Relaxed structures: Hf2Ir2Zn

In Hf2Ir2Zn, every Hf atom was replaced by Ti, Zr or Ta. Each began in the structure of Hf2Ir2Zn, and the atoms and the lattice relaxed within its symmetry.

Ti2Ir2Zn (P4/mbm), unstable to distortion according to a learned potential, relaxed in PBEsol (Quantum ESPRESSO):
{"group": "P4/mbm", "cell": {"a": 7.281, "c": 2.911}, "sites": [["Ir", "4h", 0.1393, 0.3607, 0.5], ["Ti", "4g", 0.1588, 0.6588, 0], ["Zn", "2b", 0, 0, 0.5]]}

Zr2Ir2Zn (P4/mbm), unstable to distortion according to a learned potential, relaxed in PBEsol (Quantum ESPRESSO):
{"group": "P4/mbm", "cell": {"a": 7.458, "c": 3.203}, "sites": [["Ir", "4h", 0.1355, 0.3645, 0.5], ["Zn", "2b", 0, 0, 0.5], ["Zr", "4g", 0.165, 0.665, 0]]}

Ta2Ir2Zn (P4/mbm), unstable to distortion according to a learned potential, relaxed in PBEsol (Quantum ESPRESSO):
{"group": "P4/mbm", "cell": {"a": 7.53, "c": 2.906}, "sites": [["Ir", "4h", 0.1312, 0.3688, 0.5], ["Ta", "4g", 0.1647, 0.6647, 0], ["Zn", "2b", 0, 0, 0.5]]}

Ti2Ir2Zn (P4/mbm), held on the lattice of Hf2Ir2Zn, relaxed in r2SCAN (VASP):
{"group": "P4/mbm", "cell": {"a": 7.592, "c": 3.111}, "sites": [["Ir", "4h", 0.1391, 0.3609, 0.5], ["Ti", "4g", 0.154, 0.654, 0], ["Zn", "2b", 0, 0, 0.5]]}

Ti2Ir2Zn (P4/mbm), held on the lattice of Hf2Ir2Zn, relaxed in PBEsol (Quantum ESPRESSO):
{"group": "P4/mbm", "cell": {"a": 7.522, "c": 3.111}, "sites": [["Ir", "4h", 0.1381, 0.3619, 0.5], ["Ti", "4g", 0.1553, 0.6553, 0], ["Zn", "2b", 0, 0, 0.5]]}
